Computed properties of CuZnW2O8 (P2)

This crystal was derived from MgZnW2O8 (P2; itself made from ZnWO4 by substitution) by replacing Mg by Cu.

PBEsol: plane-wave DFT (Quantum ESPRESSO), gave the structure
PET-OMAD-S: machine-learned potential, relaxed for itself

Computing times, on virtual CPUs of a shared server
Method | k-points | One run
PBEsol (Quantum ESPRESSO) | 6×5×6 | 3 min on 8 CPUs
PET-OMAD-S | n/a | 1.6 s on 1 CPU
One run is the wall time to compute the 12-atom cell from scratch, at fixed geometry with those k-points, plus any analysis of its bands, orbitals and charges, which differs between methods.

The density of states is a broadened average over interpolated bands, and can be 20% or more from the value at the Fermi level itself. The orbitals' densities at the program's own Fermi level add up to more than the PBEsol density of states. Two such values in three are over 10% too low, and some by half.

Property | PBEsol | PET-OMAD-S
Formation energy (eV/atom) | −1.781 | n/a
Volume per atom (Å³) | 10.82 | 10.83
Density of states within 0.4 eV of E_F (states/eV per atom) | 0.32 | n/a

It has no band gap in PBEsol, and the states at the Fermi level are mainly Cu d and O p. Local-orbital PBE in the program CP2K has no result, as its relaxation didn't settle in 14 steps.

At 0 K, PET-OMAD-S finds it unstable against strain.

The crystal is monoclinic (P2). Its primitive cell in extended XYZ format, in Å:
12
Lattice="4.6305 0 -0.046 0 5.7346 0 -0.0982 0 4.8919" pbc="T T T"
O 3.533 0.607 3.945
O 0.999 0.607 0.901
O 0.945 5.126 3.341
O 3.588 5.126 1.504
O 3.378 2.133 1.615
O 1.155 2.133 3.231
O 1.179 3.576 0.76
O 3.353 3.576 4.086
Cu 2.315 1.909 -0.023
Zn 2.266 3.881 2.423
W -0.049 1.017 2.446
W 0 4.717 0